Hexagonal ZrCo6Si6 from first principles

This crystal was built from ZrCo6Ge6 (P6/mmm) by replacing Ge by Si.

We optimised the atoms and lattice with plane-wave LDA in Quantum ESPRESSO, keeping the symmetry. We then ran r2SCAN+rVV10 (VASP) on the result. For comparison we relaxed it with the machine-learned potential PET-OMat-S and WC (GPAW).

Computing times, on virtual CPUs of a shared server
Method | k-points | One run
LDA (Quantum ESPRESSO) | 7×7×4 | 85 s on 6 CPUs
WC (GPAW) | 7×7×4 | not given
r2SCAN+rVV10 (VASP) | 7×7×4 | not given
PET-OMat-S | n/a | under 1 s on 1 CPU
One run is the wall time to compute the 13-atom cell from scratch, at fixed geometry with those k-points, plus any analysis of its bands, orbitals and charges, which differs between methods.

The density of states is a broadened average over interpolated bands, and can be 20% or more from the value at the Fermi level itself. The properties listed below are for a state with no moment on Co. A review of the runs doubts the density of states, as the average over energy may be far from the value at the Fermi level itself, and can even change the other way.

The crystal is hexagonal (P6/mmm). Its primitive cell in extended XYZ format, in Å:
13
Lattice="0 -4.1677 2.4062 0 4.1677 2.4062 -7.4095 0 0" pbc="T T T"
Co -5.55 2.084 1.203
Co -1.859 -2.084 1.203
Co -1.859 0 2.406
Co -1.859 2.084 1.203
Co -5.55 -2.084 1.203
Co -5.55 0 2.406
Si -3.705 -1.389 2.406
Si -2.544 0 0
Si -4.866 0 0
Si 0 1.389 2.406
Si 0 -1.389 2.406
Si -3.705 1.389 2.406
Zr 0 0 0

At 0 K, PET-OMat-S finds it unstable, with imaginary vibration at the zone centre (down to 86i cm⁻¹).

Formation energy (eV/atom): LDA gives −0.703, PET-OMat-S gives −0.598, WC gives −0.658
Volume per atom (Å³): LDA gives 11.43, PET-OMat-S gives 12.06, WC gives 11.84
Bulk modulus (GPa): PET-OMat-S gives 202
Density of states within 0.4 eV of E_F (states/eV per atom): LDA gives 0.60, r2SCAN+rVV10 gives 0.51, WC gives 0.64

It has no band gap in LDA.